Relaxed structures: MgSiO3

The amount of Bi in MgSiO3 was varied, by putting it in place of one Si atom in cells of 60, 30 and 20 atoms. In each cell the atoms and the lattice relaxed.

Bi substituting for Si in MgSiO3 (Cmcm), 8.33% Bi, spin-polarized, relaxed in r2SCAN:
{"group": "C2/m", "cell": {"a": 16.283, "b": 8.225, "c": 9.211, "beta": 123.79}, "sites": [["Bi", "2a", 0, 0, 0], ["Mg", "4i", 0.1207, 0.5, 0.355], ["Mg", "4i", 0.1418, 0, 0.8732], ["Mg", "8j", 0.1237, 0.3349, 0.8575], ["Mg", "8j", 0.1297, 0.1719, 0.3778], ["O", "4i", 0.0263, 0.5, 0.9027], ["O", "4i", 0.0281, 0, 0.4032], ["O", "4i", 0.1233, 0.5, 0.6942], ["O", "4i", 0.1426, 0, 0.24], ["O", "4i", 0.2216, 0.5, 0.095], ["O", "4i", 0.224, 0, 0.602], ["O", "8j", 0.0277, 0.335, 0.4051], ["O", "8j", 0.0308, 0.2023, 0.8913], ["O", "8j", 0.1255, 0.1658, 0.6983], ["O", "8j", 0.1269, 0.3323, 0.1998], ["O", "8j", 0.217, 0.3278, 0.5904], ["O", "8j", 0.2246, 0.1623, 0.1041], ["Si", "2d", 0, 0.5, 0.5], ["Si", "4g", 0, 0.3425, 0], ["Si", "4h", 0, 0.1662, 0.5], ["Si", "4i", 0.2433, 0.5, 0.7369], ["Si", "8j", 0.2493, 0.3328, 0.2507]]}

Bi substituting for Si in MgSiO3 (Cmcm), 8.33% Bi, spin-polarized, relaxed in PBEsol:
{"group": "C2/m", "cell": {"a": 16.318, "b": 8.245, "c": 9.231, "beta": 123.88}, "sites": [["Bi", "2a", 0, 0, 0], ["Mg", "4i", 0.121, 0.5, 0.355], ["Mg", "4i", 0.1404, 0, 0.8716], ["Mg", "8j", 0.1243, 0.3349, 0.8583], ["Mg", "8j", 0.1292, 0.1721, 0.377], ["O", "4i", 0.0262, 0.5, 0.9021], ["O", "4i", 0.0276, 0, 0.402], ["O", "4i", 0.1233, 0.5, 0.6945], ["O", "4i", 0.1426, 0, 0.2401], ["O", "4i", 0.2217, 0.5, 0.0946], ["O", "4i", 0.2241, 0, 0.6015], ["O", "8j", 0.0276, 0.3351, 0.4046], ["O", "8j", 0.0304, 0.2021, 0.8897], ["O", "8j", 0.1255, 0.166, 0.698], ["O", "8j", 0.1267, 0.3321, 0.1993], ["O", "8j", 0.2171, 0.3278, 0.5901], ["O", "8j", 0.2245, 0.1624, 0.1034], ["Si", "2d", 0, 0.5, 0.5], ["Si", "4g", 0, 0.3424, 0], ["Si", "4h", 0, 0.1664, 0.5], ["Si", "4i", 0.2433, 0.5, 0.737], ["Si", "8j", 0.2493, 0.3328, 0.2507]]}

Bi substituting for Si in MgSiO3 (Cmcm), 16.7% Bi, relaxed in r2SCAN:
{"group": "P-1", "cell": {"a": 6.073, "b": 6.859, "c": 7.586, "alpha": 85.09, "beta": 84.16, "gamma": 82.19}, "sites": [["Bi", "1e", 0.5, 0.5, 0], ["Mg", "2i", 0.042, 0.208, 0.9974], ["Mg", "2i", 0.3092, 0.8457, 0.7002], ["Mg", "2i", 0.4082, 0.3071, 0.6356], ["O", "2i", 0.0115, 0.1559, 0.2643], ["O", "2i", 0.13, 0.4709, 0.5933], ["O", "2i", 0.1344, 0.5665, 0.1388], ["O", "2i", 0.2295, 0.7808, 0.391], ["O", "2i", 0.245, 0.9183, 0.9752], ["O", "2i", 0.2742, 0.0887, 0.5421], ["O", "2i", 0.3659, 0.2449, 0.9096], ["O", "2i", 0.4284, 0.0593, 0.2166], ["O", "2i", 0.4361, 0.4347, 0.3354], ["Si", "1d", 0.5, 0, 0], ["Si", "2i", 0.1531, 0.5513, 0.3626], ["Si", "2i", 0.2139, 0.0281, 0.3549]]}

Bi substituting for Si in MgSiO3 (Cmcm), 25% Bi, spin-polarized, relaxed in r2SCAN:
20
Lattice="-2.7475 4.982 0.0956 6.9574 -1.1556 -0.2112 -3.2274 0.521 -6.5278" pbc="T T T"
O 1.515 0.815 -6.424
O -1.582 3.692 -6.324
Si -2.7 4.959 -6.17
Mg 2.503 1.936 -4.976
Mg -1.008 2.318 -4.87
O 0.877 3.104 -4.673
O -2.924 1.74 -4.564
O -3.022 5.017 -4.439
Si 0.507 4.433 -3.607
O 2.089 0.779 -3.372
O -1.025 3.554 -3.271
Si -2.163 4.877 -2.986
O 1.465 4.277 -2.318
O 3.939 2.6 -2.197
O 0.138 1.238 -2.087
Mg 1.94 2.299 -1.778
Mg -1.656 2.17 -1.671
O 2.356 0.832 -0.167
O -0.787 3.432 -0.066
Bi -2.541 4.947 0.054

Bi substituting for Si in MgSiO3 (Cmcm), 25% Bi, spin-polarized, relaxed in PBEsol:
20
Lattice="-2.739 4.9974 0.0934 6.9457 -1.1536 -0.2069 -3.2255 0.5208 -6.5145" pbc="T T T"
O 1.532 0.832 -6.408
O -1.563 3.685 -6.31
Si -2.672 4.972 -6.183
Mg 2.516 1.959 -4.964
Mg -0.995 2.308 -4.86
O 0.883 3.116 -4.657
O -2.914 1.742 -4.55
O -3.026 5.034 -4.441
Si 0.503 4.45 -3.591
O 2.079 0.787 -3.361
O -1.029 3.565 -3.263
Si -2.165 4.895 -2.982
O 1.451 4.296 -2.283
O 3.919 2.616 -2.186
O 0.123 1.245 -2.078
Mg 1.924 2.307 -1.765
Mg -1.665 2.184 -1.66
O 2.362 0.834 -0.186
O -0.773 3.443 -0.087
Bi -2.55 4.965 0.055
